HfAgZn2 (F-43m)

This crystal was built from HfPdZn2 (F-43m) by replacing Pd by Ag.

r2SCAN: meta-GGA DFT (our DFT code), gave the structure
HSE06: hybrid DFT (our DFT code), relaxed for itself

Computing times, on virtual CPUs of a shared AMD EPYC server
Method | k-points | One run
r2SCAN (our DFT code) | 11×11×11 | 37 s on 1 CPU
rSCAN (VASP) | 11×11×11 | not given
TM (VASP) | 11×11×11 | not given
HSE06 (our DFT code) | 9×9×9 | 40 s on 6 CPUs
HSE12 (our DFT code) | 9×9×9 | 40 s on 6 CPUs
One run is the wall time to compute the 4-atom cell from scratch, at fixed geometry with those k-points, plus any analysis of its bands, orbitals and charges, which differs between methods.

The plasma energy is the unscreened one, from the bands' slopes on the Fermi surface, which was sampled on a fine grid of its own, and not on the k-mesh. It is not the plasmon's energy, which is shifted by transitions between bands. Among metals that have been measured, Drude fits to optical data mostly come within 10% of such values for simple and noble metals. They are up to about 40% lower for transition metals and their compounds, and lower still for strongly correlated ones. Spin-orbit coupling can matter with Hf: in tests on metals with 5d elements, it lowered the plasma energy by 5% typically and 17% at most. The resistivity is only the part that phonons cause in a perfect, ordered crystal, by the Boltzmann equation with harmonic phonons and no thermal expansion. In tests, half of 74 compounds measured 1.1 to 2 times r2SCAN's value, or 1.2 to 2.1 times PBEsol's, in part from their defects. A quarter measured more, carbides often several times as much, and a few about a third less than was computed. Spin-orbit coupling is left out, and can matter with Hf: in tests with Ta, W, Re, Ir and Pt, leaving it out put the resistivity 4 to 36% low. HSE06 tends to make a metal's bands too wide and its moments too large, so a GGA is often nearer to measurement.

The crystal is cubic (F-43m). Its primitive cell in fractional coordinates:
a, b, c = 4.538, 4.538, 4.538 Å; α, β, γ = 60°, 60°, 60°
Zn 0.5 0.5 0.5
Zn 0.25 0.25 0.25
Ag 0.75 0.75 0.75
Hf 0 0 0

Property | r2SCAN | HSE06
Formation energy (eV/atom) | −0.057 | −0.048
Volume per atom (Å³) | 16.52 | 16.93
Resistivity from phonons at 300 K (mean over directions), in μΩ cm | 21.1 | n/a
Drude plasma energy (mean over directions), in eV | 5.52 | n/a

It has no band gap in r2SCAN. It has none in HSE06 or HSE12 either.

At 0 K, r2SCAN finds no imaginary vibration in a supercell of 256 atoms.